Trigonal Ti2NP from first principles

The starting structure is that of ScN (Fm-3m), with Sc replaced by Ti and half of the N replaced by P in one ordered arrangement.

We optimised the atoms and lattice with plane-wave PBE in Quantum ESPRESSO, keeping the symmetry. For comparison we relaxed it with the machine-learned potential PET-OMAD-S.

Computing times, on virtual CPUs of a shared server
Method | k-points | One run
PBE (Quantum ESPRESSO) | 13×13×13 | 52 s on 6 CPUs
PET-OMAD-S | n/a | under 1 s on 1 CPU
One run is the wall time to compute the 4-atom cell from scratch, at fixed geometry with those k-points, plus any analysis of its bands, orbitals and charges, which differs between methods.

The density of states is a broadened average over interpolated bands, and can be 20% or more from the value at the Fermi level itself. The formation energy's elemental references include orthorhombic P. The Fermi velocity is from interpolated bands, which at times puts it 10 to 20% too low.

The crystal is trigonal (R-3m). Its primitive cell in extended XYZ format, in Å:
4
Lattice="1.5889 2.752 0 -1.5889 2.752 0 0 -1.8347 5.6604" pbc="T T T"
N 0 1.835 2.83
P 0 0 0
Ti 0 0 3.925
Ti 0 3.669 1.735

Property | PBE | PET-OMAD-S
Formation energy (eV/atom) | −1.333 | −1.477
Volume per atom (Å³) | 12.38 | 11.95
Bulk modulus (GPa) | n/a | 191
Density of states at E_F (states/eV per atom) | 0.39 | n/a
Highest phonon at Γ (cm⁻¹) | 508 | 548
Mean Fermi velocity (10⁵ m/s) | 2.9 | n/a

It has no band gap in PBE, and the states at the Fermi level are mainly Ti d.

At 0 K, PBE finds no imaginary vibration at the zone centre.